Relaxed structures: InGa2N3

In InGa2N3, one In atom in 6 (site 2 of 2) was replaced by Ge, Cd or Sb. All runs used one cell of 36 atoms, in which the atoms and the lattice relaxed.

Ge substituting for In (site 2 of 2) in InGa2N3 (P3m1), 1 in 6, relaxed in PBEsol (VASP):
{"group": "P31m", "cell": {"a": 5.676, "c": 16.161}, "sites": [["Ga", "1a", 0, 0, 0.0143], ["Ga", "1a", 0, 0, 0.3284], ["Ga", "2b", "1/3", "2/3", 0.0123], ["Ga", "2b", "1/3", "2/3", 0.3305], ["Ga", "3c", 0, 0.6655, 0.1713], ["Ga", "3c", 0, 0.6671, 0.4883], ["Ge", "1a", 0, 0, 0.6576], ["In", "2b", "1/3", "2/3", 0.6556], ["In", "3c", 0, 0.6709, 0.8398], ["N", "1a", 0, 0, 0.2083], ["N", "1a", 0, 0, 0.5361], ["N", "1a", 0, 0, 0.8959], ["N", "2b", "1/3", "2/3", 0.21], ["N", "2b", "1/3", "2/3", 0.5227], ["N", "2b", "1/3", "2/3", 0.8923], ["N", "3c", 0, 0.6654, 0.0507], ["N", "3c", 0, 0.6699, 0.3681], ["N", "3c", 0, 0.6989, 0.7027]]}

Cd substituting for In (site 2 of 2) in InGa2N3 (P3m1), 1 in 6, relaxed in PBEsol (VASP):
{"group": "P31m", "cell": {"a": 5.678, "c": 16.327}, "sites": [["Cd", "1a", 0, 0, 0.3483], ["Ga", "1a", 0, 0, 0.6713], ["Ga", "1a", 0, 0, 0.9856], ["Ga", "2b", "1/3", "2/3", 0.6724], ["Ga", "2b", "1/3", "2/3", 0.9852], ["Ga", "3c", 0, 0.3321, 0.5154], ["Ga", "3c", 0, 0.3329, 0.8287], ["In", "2b", "1/3", "2/3", 0.3445], ["In", "3c", 0, 0.3339, 0.1581], ["N", "1a", 0, 0, 0.1039], ["N", "1a", 0, 0, 0.4828], ["N", "1a", 0, 0, 0.7912], ["N", "2b", "1/3", "2/3", 0.1031], ["N", "2b", "1/3", "2/3", 0.4771], ["N", "2b", "1/3", "2/3", 0.792], ["N", "3c", 0, 0.3329, 0.9483], ["N", "3c", 0, 0.3351, 0.6352], ["N", "3c", 0, 0.3398, 0.287]]}

Sb substituting for In (site 2 of 2) in InGa2N3 (P3m1), 1 in 6, relaxed in PBEsol (VASP):
{"group": "P31m", "cell": {"a": 5.684, "c": 16.465}, "sites": [["Ga", "1a", 0, 0, 0.6703], ["Ga", "1a", 0, 0, 0.9843], ["Ga", "2b", "1/3", "2/3", 0.6751], ["Ga", "2b", "1/3", "2/3", 0.9835], ["Ga", "3c", 0, 0.3318, 0.8288], ["Ga", "3c", 0, 0.3336, 0.5189], ["In", "2b", "1/3", "2/3", 0.3452], ["In", "3c", 0, 0.3342, 0.1532], ["N", "1a", 0, 0, 0.1018], ["N", "1a", 0, 0, 0.4946], ["N", "1a", 0, 0, 0.7905], ["N", "2b", "1/3", "2/3", 0.1011], ["N", "2b", "1/3", "2/3", 0.4774], ["N", "2b", "1/3", "2/3", 0.7934], ["N", "3c", 0, 0.3259, 0.2855], ["N", "3c", 0, 0.3327, 0.9477], ["N", "3c", 0, 0.3397, 0.6375], ["Sb", "1a", 0, 0, 0.3424]]}
